Relaxed structures: WRu

In WRu, every Ru atom was replaced by Co or Rh. Each began in the structure of WRu, and the atoms and the lattice relaxed within its symmetry.

WCo (P-6m2), spin-polarized, relaxed in PBEsol:
{"group": "P-6m2", "cell": {"a": 2.69, "c": 4.166}, "sites": [["Co", "1e", "2/3", "1/3", 0], ["W", "1b", 0, 0, 0.5]]}

WCo (P-6m2), held on the lattice of WRu, spin-polarized, relaxed in PBEsol:
{"group": "P-6m2", "cell": {"a": 2.755, "c": 4.423}, "sites": [["Co", "1e", "2/3", "1/3", 0], ["W", "1b", 0, 0, 0.5]]}
